Crystal record: AuTaF6 (R-3)

The starting structure is a calculated one from the Alexandria database (agm002363074).

How was it computed?
Structure relaxed by r2SCAN in the program VASP. Also run on that structure: the hybrid HSE06 (VASP) and RPA@r2SCAN (VASP). Relaxed separately: PBEsol (VASP).

Computing times, on virtual CPUs of a shared Intel Xeon server
Method | k-points | One run
r2SCAN (VASP) | 8×8×8 | not given
r2SCAN (GPAW) | 8×8×8 | 7.4 min on 8 CPUs
PBEsol (VASP) | 8×8×8 | not given
rSCAN (VASP) | 8×8×8 | not given
TASK (VASP) | 8×8×8 | not given
PBE0 (VASP) | 4×4×4 | not given
HSE06 (VASP) | 8×8×8 | not given
RPA@r2SCAN (VASP) | n/a | not given
One run is the wall time to compute the 8-atom cell from scratch, at fixed geometry with those k-points, plus any analysis of its bands, orbitals and charges, which differs between methods. HSE06 (VASP) takes its exact exchange from every second k-point along each axis. Semilocal runs correct the energies, forces and stresses of PBE0 (VASP) for a coarse k-mesh, and a single run's time leaves them out. The RPA's time for a cell covers about twenty starts of its program, on the primitive cell and several k-meshes, which count as one run.

A machine-learned potential finds that this structure, once disturbed, distorts and gains at least 34 meV per atom. The RPA's numerical error is about 5 meV per atom in a crystal with a clear gap and 15 in one without, or at times three times that, so it doesn't resolve smaller differences.

What does the calculation predict?
Property | Method and value
Band gap (eV) | r2SCAN gives 2.12, HSE06 gives 3.63, PBEsol gives 1.71
Formation energy (eV/atom) | r2SCAN gives −2.680, PBEsol gives −2.428, RPA@r2SCAN gives −2.522
Volume per atom (Å³) | r2SCAN gives 16.03, PBEsol gives 16.82
Harmonic-mean electron mass (m_e) | r2SCAN gives 0.832, PBEsol gives 0.796

In r2SCAN the gap is indirect; the valence edge is mainly Au d; the conduction edge is mainly Au s. The machine-learned potential SevenNet-0 has no result, as it relaxes the crystal to another structure.

Where are the atoms?
The crystal is trigonal (R-3). Its primitive cell in fractional coordinates:
a, b, c = 6.494, 6.494, 6.494 Å; α, β, γ = 45.77°, 45.77°, 45.77°
F 0.7459 0.1307 0.4302
F 0.2541 0.8693 0.5698
F 0.1307 0.4302 0.7459
F 0.8693 0.5698 0.2541
F 0.4302 0.7459 0.1307
F 0.5698 0.2541 0.8693
Ta 0.5 0.5 0.5
Au 0 0 0

Ta has 6 F at 1.92 Å; Au has 6 F at 2.48 Å.